Relaxed structures: MnPtSb

In MnPtSb, every Sb atom was replaced by Ge, As, Sn or Bi. Each began in the structure of MnPtSb, and the atoms and the lattice relaxed within its symmetry.

MnPtSb (P42/mmc), spin-polarized, relaxed in r2SCAN (VASP):
{"group": "P4_2/mmc", "cell": {"a": 4.319, "c": 6.602}, "sites": [["Mn", "2e", 0, 0, 0.25], ["Pt", "2c", 0, 0.5, 0], ["Sb", "2f", 0.5, 0.5, 0.25]]}

MnPtSb (P42/mmc), spin-polarized, relaxed in rev-vdW-DF2 (VASP):
{"group": "P4_2/mmc", "cell": {"a": 4.298, "c": 6.613}, "sites": [["Mn", "2e", 0, 0, 0.25], ["Pt", "2c", 0, 0.5, 0], ["Sb", "2f", 0.5, 0.5, 0.25]]}

MnPtGe (P42/mmc), spin-polarized, relaxed in PBEsol (Quantum ESPRESSO):
{"group": "P4_2/mmc", "cell": {"a": 4.041, "c": 6.325}, "sites": [["Ge", "2f", 0.5, 0.5, 0.25], ["Mn", "2e", 0, 0, 0.25], ["Pt", "2c", 0, 0.5, 0]]}

MnPtGe (P42/mmc), spin-polarized, relaxed in rev-vdW-DF2 (VASP):
{"group": "P4_2/mmc", "cell": {"a": 4.069, "c": 6.369}, "sites": [["Ge", "2f", 0.5, 0.5, 0.25], ["Mn", "2e", 0, 0, 0.25], ["Pt", "2c", 0, 0.5, 0]]}

MnPtAs (P42/mmc), spin-polarized, relaxed in PBEsol (Quantum ESPRESSO):
{"group": "P4_2/mmc", "cell": {"a": 4.072, "c": 6.388}, "sites": [["As", "2f", 0.5, 0.5, 0.25], ["Mn", "2e", 0, 0, 0.25], ["Pt", "2c", 0, 0.5, 0]]}

MnPtAs (P42/mmc), spin-polarized, relaxed in rev-vdW-DF2 (VASP):
{"group": "P4_2/mmc", "cell": {"a": 4.106, "c": 6.447}, "sites": [["As", "2f", 0.5, 0.5, 0.25], ["Mn", "2e", 0, 0, 0.25], ["Pt", "2c", 0, 0.5, 0]]}

MnPtSn (P42/mmc), spin-polarized, relaxed in PBEsol (Quantum ESPRESSO):
{"group": "P4_2/mmc", "cell": {"a": 4.251, "c": 6.539}, "sites": [["Mn", "2e", 0, 0, 0.25], ["Pt", "2c", 0, 0.5, 0], ["Sn", "2f", 0.5, 0.5, 0.25]]}

MnPtSn (P42/mmc), spin-polarized, relaxed in rev-vdW-DF2 (VASP):
{"group": "P4_2/mmc", "cell": {"a": 4.274, "c": 6.59}, "sites": [["Mn", "2e", 0, 0, 0.25], ["Pt", "2c", 0, 0.5, 0], ["Sn", "2f", 0.5, 0.5, 0.25]]}

MnPtBi (P42/mmc), spin-polarized, relaxed in PBEsol (Quantum ESPRESSO):
{"group": "P4_2/mmc", "cell": {"a": 4.39, "c": 6.714}, "sites": [["Bi", "2f", 0.5, 0.5, 0.25], ["Mn", "2e", 0, 0, 0.25], ["Pt", "2c", 0, 0.5, 0]]}

MnPtBi (P42/mmc), spin-polarized, relaxed in rev-vdW-DF2 (VASP):
{"group": "P4_2/mmc", "cell": {"a": 4.419, "c": 6.769}, "sites": [["Bi", "2f", 0.5, 0.5, 0.25], ["Mn", "2e", 0, 0, 0.25], ["Pt", "2c", 0, 0.5, 0]]}

MnPtAs (P42/mmc), held on the lattice of MnPtSb, spin-polarized, relaxed in r2SCAN (VASP):
{"group": "P4_2/mmc", "cell": {"a": 4.319, "c": 6.602}, "sites": [["As", "2f", 0.5, 0.5, 0.25], ["Mn", "2e", 0, 0, 0.25], ["Pt", "2c", 0, 0.5, 0]]}

MnPtAs (P42/mmc), held on the lattice of MnPtSb, spin-polarized, relaxed in PBEsol (Quantum ESPRESSO):
{"group": "P4_2/mmc", "cell": {"a": 4.269, "c": 6.558}, "sites": [["As", "2f", 0.5, 0.5, 0.25], ["Mn", "2e", 0, 0, 0.25], ["Pt", "2c", 0, 0.5, 0]]}

MnPtAs (P42/mmc), held on the lattice of MnPtSb, spin-polarized, relaxed in rev-vdW-DF2 (VASP):
{"group": "P4_2/mmc", "cell": {"a": 4.298, "c": 6.613}, "sites": [["As", "2f", 0.5, 0.5, 0.25], ["Mn", "2e", 0, 0, 0.25], ["Pt", "2c", 0, 0.5, 0]]}
